Crystal record: BaPdAg2 (R-3m)

The starting structure is a calculated one from the Alexandria database (agm001991965).

The geometry is from r2SCAN (500 eV cutoff) under symmetry constraints. Values from the hybrid HSE06 follow a separate relaxation.

Computing times, on virtual CPUs of a shared AMD EPYC server
Method | k-points | One run
r2SCAN | 10×10×10 | 68 s on 1 CPU
r2SCAN+SOC | 10×10×10 | 90 s on 2 CPUs
HSE06 | 8×8×8 | 52 s on 6 CPUs
One run is the wall time to compute the 4-atom cell from scratch, at fixed geometry with those k-points, plus any analysis of its bands, orbitals and charges, which differs between methods.

The plasma energy is the unscreened one, from the bands' slopes on the Fermi surface, which was sampled on a fine grid of its own, and not on the k-mesh. It is not the plasmon's energy, which is shifted by transitions between bands. Among metals that have been measured, Drude fits to optical data mostly come within 10% of such values for simple and noble metals. They are up to about 40% lower for transition metals and their compounds, and lower still for strongly correlated ones. The mean over directions is a root mean square, and can be far from the value in any one direction: here the values in the basal plane and along c differ by a factor of up to 1.7. The resistivity is only the part that phonons cause in a perfect, ordered crystal, by the Boltzmann equation with harmonic phonons and no thermal expansion. In tests, half of 74 compounds measured 1.1 to 2 times r2SCAN's value, or 1.2 to 2.1 times PBEsol's, in part from their defects. A quarter measured more, carbides often several times as much, and a few about a third less than was computed. The mean over directions is the inverse of the mean conductivity, and is near a polycrystal's value. HSE06 tends to make a metal's bands too wide and its moments too large, so a GGA is often nearer to measurement.

The crystal is trigonal (R-3m). Its primitive cell in JSON:
{"lattice_angstrom": [[-4.6834, 0.0, 0.0], [2.3417, -4.0559, 0.0], [2.3417, 1.352, 5.482]], "species": ["Pd", "Ag", "Ag", "Ba"], "fractional": [[0.0, 0.5, 0.5], [0.3923, 0.1961, 0.5884], [0.6077, 0.8039, 0.4116], [0.0, 0.0, 0.0]]}

At 0 K, r2SCAN finds no imaginary vibration in a supercell of 256 atoms.

Property | r2SCAN | HSE06
Formation energy (eV/atom) | −0.271 | −0.307
Volume per atom (Å³) | 26.03 | 26.75
Resistivity from phonons at 300 K (mean over directions), in μΩ cm | 24.6 | n/a
Drude plasma energy (mean over directions), in eV | 4.52 | n/a

It has no band gap in r2SCAN. It has none in HSE06 either. With denser meshes of phonons and over the Fermi surface, r2SCAN gives a resistivity from phonons at 300 K (mean over directions) of 21.4 μΩ cm.